Relaxed structures: CsRb3Cd2Sn2

One point defect at a time was put into CsRb3Cd2Sn2: Rb vacancy (site 1 of 3); Cs-on-Rb antisite (site 1 of 3); Sn vacancy (8-fold site). The perfect cell has 32 atoms. Its lattice was held, and the atoms relaxed.

CsRb3Cd2Sn2 (Pm), relaxed in r2SCAN+D3(BJ)-ATM:
{"group": "Pm", "cell": {"a": 7.095, "b": 6.707, "c": 7.361, "beta": 105.67}, "sites": [["Cd", "2c", 0.5276, 0.25, 0.1821], ["Cs", "1a", 0.9897, 0, 0.9984], ["Rb", "1a", 0.3316, 0, 0.6643], ["Rb", "1b", 0.0582, 0.5, 0.3658], ["Rb", "1b", 0.7137, 0.5, 0.6998], ["Sn", "1a", 0.7652, 0, 0.4452], ["Sn", "1b", 0.28, 0.5, 0.9268]]}

A neutral Rb vacancy (site 1 of 3) in CsRb3Cd2Sn2 (Pm), 32-atom cell, spin-polarized, relaxed in r2SCAN:
31
Lattice="-5.1437 6.785 -7.1175 5.1437 6.785 7.1175 9.16 0 -7.1545" pbc="T T T"
Sn 4.395 6.785 -10.043
Cd 5.694 5.07 -8.293
Cd 5.694 8.5 -8.293
Cs -4.937 6.785 -7.135
Cs 1.537 6.785 -6.873
Sn 7.095 3.369 -6.647
Sn 7.095 10.201 -6.647
Rb 10.721 3.235 -4.964
Rb 3.464 3.404 -5.04
Rb 3.464 10.166 -5.04
Rb 10.721 10.335 -4.964
Rb 6.139 0 -4.795
Rb 6.153 6.785 -4.773
Sn 2.639 6.785 -3.278
Sn 9.77 6.785 -3.176
Rb 0.223 3.74 -2.806
Rb 0.223 9.83 -2.806
Rb 7.474 3.4 -2.602
Rb 7.474 10.17 -2.602
Cd 3.7 1.791 -1.356
Cd 3.781 5.163 -1.374
Cd 3.781 8.407 -1.374
Cd 3.7 11.779 -1.356
Cd 10.968 5.102 -1.34
Cd 10.968 8.468 -1.34
Cs 0.204 6.785 0.037
Cs 7.229 6.785 -0.005
Sn 4.969 3.492 0.44
Sn 4.969 10.078 0.44
Rb 4.167 6.785 2.442
Sn 7.789 6.785 3.923

A neutral Rb vacancy (site 1 of 3) in CsRb3Cd2Sn2 (Pm), 32-atom cell, spin-polarized, relaxed in PBEsol:
31
Lattice="-5.1088 6.6675 -6.9938 5.1088 6.6675 6.9938 9.0528 0 -6.9976" pbc="T T T"
Rb 0.934 6.667 -11.641
Sn 4.3 6.667 -9.884
Cd 5.621 5.005 -8.14
Cd 5.621 8.33 -8.14
Cs -4.963 6.667 -7.015
Cs 1.504 6.667 -6.761
Sn 7.04 3.321 -6.485
Sn 7.04 10.014 -6.485
Rb 3.453 3.359 -4.958
Rb 3.453 9.976 -4.958
Rb 6.046 6.667 -4.646
Sn 2.55 6.667 -3.223
Sn 9.649 6.667 -3.116
Rb 0.204 3.662 -2.731
Rb 0.204 9.672 -2.731
Rb 7.436 3.323 -2.539
Rb 7.436 10.012 -2.539
Cd 3.654 1.769 -1.312
Cd 10.849 5.005 -1.277
Cd 3.728 5.078 -1.33
Cd 3.728 8.257 -1.33
Cd 10.849 8.33 -1.277
Cd 3.654 11.566 -1.312
Cs 0.154 6.667 0.042
Cs 7.165 6.667 0.003
Sn 4.979 3.441 0.45
Sn 4.979 9.894 0.45
Rb 1.59 3.144 2.138
Rb 1.59 10.191 2.138
Rb 4.094 6.667 2.408
Sn 7.668 6.667 3.866

A neutral Rb vacancy (site 1 of 3) in CsRb3Cd2Sn2 (Pm), 32-atom cell, spin-polarized, relaxed in r2SCAN+D3(BJ)-ATM:
31
Lattice="-5.1135 6.7067 -7.0821 5.1135 6.7067 7.0821 9.0759 0 -7.0969" pbc="T T T"
Rb 0.965 6.707 -11.823
Sn 4.348 6.707 -9.999
Cd 5.634 5.013 -8.232
Cd 5.634 8.4 -8.232
Cs -4.901 6.707 -7.077
Cs 1.556 6.707 -6.855
Sn 7.037 3.33 -6.578
Sn 7.037 10.083 -6.578
Rb 3.425 3.364 -5.016
Rb 3.425 10.05 -5.016
Rb 10.627 3.197 -4.919
Rb 10.627 10.216 -4.919
Rb 6.104 6.707 -4.725
Sn 2.604 6.707 -3.269
Sn 9.675 6.707 -3.154
Rb 0.207 3.687 -2.786
Rb 0.207 9.727 -2.786
Rb 7.401 3.368 -2.585
Rb 7.401 10.045 -2.585
Cd 3.745 5.098 -1.36
Cd 3.745 8.315 -1.36
Cd 3.666 1.766 -1.341
Cd 10.879 5.044 -1.313
Cd 10.879 8.369 -1.313
Cd 3.666 11.648 -1.341
Cs 0.21 6.707 0.034
Cs 7.178 6.707 0.008
Sn 4.938 3.447 0.46
Sn 4.938 9.967 0.46
Rb 4.133 6.707 2.442
Sn 7.708 6.707 3.9

A neutral Cs-on-Rb antisite (site 1 of 3) in CsRb3Cd2Sn2 (Pm), 32-atom cell, relaxed in r2SCAN:
32
Lattice="-5.1437 6.785 -7.1175 5.1437 6.785 7.1175 9.16 0 -7.1545" pbc="T T T"
Sn 4.473 6.785 -10.253
Cd 5.713 5.097 -8.437
Cd 5.713 8.472 -8.437
Cs -5.091 6.785 -7.092
Cs 2.02 6.785 -7.123
Sn 7.017 3.401 -6.673
Sn 7.017 10.169 -6.673
Rb 3.471 3.403 -5.014
Rb 10.593 3.399 -4.991
Rb 3.471 10.167 -5.014
Rb 10.593 10.171 -4.991
Rb 6.13 6.785 -4.781
Cs -1.06 6.785 -4.694
Sn 2.613 6.785 -3.195
Sn 9.731 6.785 -3.192
Rb 0.369 3.369 -2.601
Rb 7.457 3.398 -2.621
Rb 0.369 10.201 -2.601
Rb 7.457 10.172 -2.621
Cd 3.753 1.726 -1.306
Cd 3.788 5.12 -1.328
Cd 10.905 5.088 -1.345
Cd 3.788 8.45 -1.328
Cd 10.905 8.482 -1.345
Cd 3.753 11.844 -1.306
Cs 0.085 6.785 -0.006
Cs 7.234 6.785 0.002
Sn 4.985 3.43 0.502
Sn 4.985 10.14 0.502
Rb 11.243 6.785 2.349
Rb 4.107 6.785 2.384
Sn 7.739 6.785 3.98

A neutral Cs-on-Rb antisite (site 1 of 3) in CsRb3Cd2Sn2 (Pm), 32-atom cell, relaxed in PBEsol:
32
Lattice="-5.1088 6.6675 -6.9938 5.1088 6.6675 6.9938 9.0528 0 -6.9976" pbc="T T T"
Sn 4.393 6.667 -10.08
Cd 5.638 5.009 -8.26
Cd 5.638 8.325 -8.26
Cs -5.071 6.667 -6.974
Cs 1.981 6.667 -6.988
Sn 6.974 3.341 -6.514
Sn 6.974 9.994 -6.514
Rb 3.454 3.343 -4.926
Rb 10.509 3.337 -4.889
Rb 3.454 9.992 -4.926
Rb 10.509 9.997 -4.889
Rb 6.024 6.667 -4.655
Cs -1.071 6.667 -4.601
Sn 2.535 6.667 -3.146
Sn 9.592 6.667 -3.132
Rb 0.363 3.313 -2.546
Rb 7.387 3.338 -2.55
Rb 0.363 10.021 -2.546
Rb 7.387 9.997 -2.55
Cd 3.708 1.693 -1.271
Cd 3.741 5.031 -1.289
Cd 10.787 5.001 -1.288
Cd 3.741 8.304 -1.289
Cd 10.787 8.333 -1.288
Cd 3.708 11.642 -1.271
Cs 0.065 6.667 -0.008
Cs 7.146 6.667 0.014
Sn 4.979 3.366 0.519
Sn 4.979 9.969 0.519
Rb 4.039 6.667 2.365
Rb 11.109 6.667 2.35
Sn 7.635 6.667 3.896

A neutral Cs-on-Rb antisite (site 1 of 3) in CsRb3Cd2Sn2 (Pm), 32-atom cell, relaxed in r2SCAN+D3(BJ)-ATM:
32
Lattice="-5.1135 6.7067 -7.0821 5.1135 6.7067 7.0821 9.0759 0 -7.0969" pbc="T T T"
Sn 4.404 6.707 -10.192
Cd 5.653 5.038 -8.375
Cd 5.653 8.375 -8.375
Cs -5.045 6.707 -7.053
Cs 1.998 6.707 -7.068
Sn 6.964 3.361 -6.609
Sn 6.964 10.052 -6.609
Rb 3.435 3.363 -4.992
Rb 10.497 3.356 -4.951
Rb 3.435 10.051 -4.992
Rb 10.497 10.057 -4.951
Rb 6.079 6.707 -4.742
Cs -1.061 6.707 -4.648
Sn 2.584 6.707 -3.186
Sn 9.635 6.707 -3.17
Rb 0.355 3.332 -2.591
Rb 7.378 3.359 -2.6
Rb 0.355 10.082 -2.591
Rb 7.378 10.054 -2.6
Cd 3.721 1.707 -1.292
Cd 10.817 5.028 -1.321
Cd 3.757 5.06 -1.312
Cd 3.757 8.353 -1.312
Cd 10.817 8.385 -1.321
Cd 3.721 11.707 -1.292
Cs 0.103 6.707 -0.003
Cs 7.187 6.707 0.018
Sn 4.953 3.39 0.524
Sn 4.953 10.024 0.524
Rb 4.078 6.707 2.389
Rb 11.157 6.707 2.351
Sn 7.675 6.707 3.951

A neutral Sn vacancy (8-fold site) in CsRb3Cd2Sn2 (Pm), 32-atom cell, spin-polarized, relaxed in r2SCAN:
31
Lattice="-5.1437 6.785 -7.1175 5.1437 6.785 7.1175 9.16 0 -7.1545" pbc="T T T"
Cd 5.842 5.281 -8.571
Cd 5.842 8.289 -8.571
Cs 2.236 6.785 -7.229
Cs -5.12 6.785 -7.107
Sn 6.977 3.462 -6.634
Sn 6.977 10.108 -6.634
Rb 3.437 3.411 -4.952
Rb 10.605 3.535 -5.012
Rb 10.605 10.035 -5.012
Rb 3.437 10.159 -4.952
Rb 6.138 6.785 -4.817
Rb -1.01 6.785 -4.68
Sn 2.621 6.785 -3.171
Sn 9.732 6.785 -3.147
Rb 0.332 3.387 -2.583
Rb 7.407 3.591 -2.613
Rb 7.407 9.979 -2.613
Rb 0.332 10.183 -2.583
Cd 10.874 4.991 -1.356
Cd 10.874 8.579 -1.356
Cd 3.755 1.679 -1.275
Cd 3.756 5.081 -1.287
Cd 3.756 8.489 -1.287
Cd 3.755 11.891 -1.275
Cs 0.113 6.785 0.029
Cs 7.21 6.785 0.046
Sn 4.991 3.373 0.541
Sn 4.991 10.197 0.541
Rb 11.097 6.785 2.231
Rb 4.122 6.785 2.416
Sn 7.693 6.785 3.989

A neutral Sn vacancy (8-fold site) in CsRb3Cd2Sn2 (Pm), 32-atom cell, spin-polarized, relaxed in PBEsol:
31
Lattice="-5.1088 6.6675 -6.9938 5.1088 6.6675 6.9938 9.0528 0 -6.9976" pbc="T T T"
Cd 5.764 5.191 -8.396
Cd 5.764 8.144 -8.396
Cs 2.168 6.667 -7.071
Sn 6.929 3.416 -6.473
Sn 6.929 9.919 -6.473
Rb 3.419 3.351 -4.863
Rb 10.523 3.45 -4.908
Rb 10.523 9.885 -4.908
Rb 3.419 9.984 -4.863
Rb 6.034 6.667 -4.675
Rb -1.035 6.667 -4.593
Sn 2.543 6.667 -3.134
Sn 9.595 6.667 -3.079
Rb 0.327 3.34 -2.526
Rb 7.347 3.491 -2.546
Rb 7.347 9.844 -2.546
Rb 0.327 9.994 -2.526
Cd 10.762 4.896 -1.307
Cd 3.714 5.002 -1.256
Cd 3.714 8.333 -1.256
Cd 10.762 8.439 -1.307
Cd 3.708 1.652 -1.242
Cd 3.708 11.682 -1.242
Cs 0.1 6.667 0.024
Cs 7.123 6.667 0.055
Sn 4.987 3.322 0.551
Sn 4.987 10.013 0.551
Rb 10.967 6.667 2.229
Rb 4.053 6.667 2.402
Sn 7.592 6.667 3.906
Cs 5.104 6.667 6.989

A neutral Sn vacancy (8-fold site) in CsRb3Cd2Sn2 (Pm), 32-atom cell, spin-polarized, relaxed in r2SCAN+D3(BJ)-ATM:
31
Lattice="-5.1135 6.7067 -7.0821 5.1135 6.7067 7.0821 9.0759 0 -7.0969" pbc="T T T"
Cd 5.777 5.197 -8.536
Cd 5.777 8.216 -8.536
Cs 2.233 6.707 -7.186
Cs -5.064 6.707 -7.028
Sn 6.917 3.419 -6.57
Sn 6.917 9.994 -6.57
Rb 10.506 3.486 -4.978
Rb 10.506 9.928 -4.978
Rb 3.399 3.366 -4.923
Rb 3.399 10.047 -4.923
Rb 6.084 6.707 -4.778
Rb -1.016 6.707 -4.629
Sn 2.594 6.707 -3.159
Sn 9.628 6.707 -3.133
Rb 0.318 3.342 -2.567
Rb 7.333 3.545 -2.593
Rb 7.333 9.869 -2.593
Rb 0.318 10.071 -2.567
Cd 3.722 1.656 -1.257
Cd 10.785 4.935 -1.34
Cd 3.724 5.016 -1.27
Cd 3.724 8.398 -1.27
Cd 10.785 8.478 -1.34
Cd 3.722 11.758 -1.257
Cs 0.119 6.707 0.024
Cs 7.161 6.707 0.056
Sn 4.963 3.327 0.564
Sn 4.963 10.087 0.564
Rb 11.026 6.707 2.252
Rb 4.084 6.707 2.42
Sn 7.625 6.707 3.964
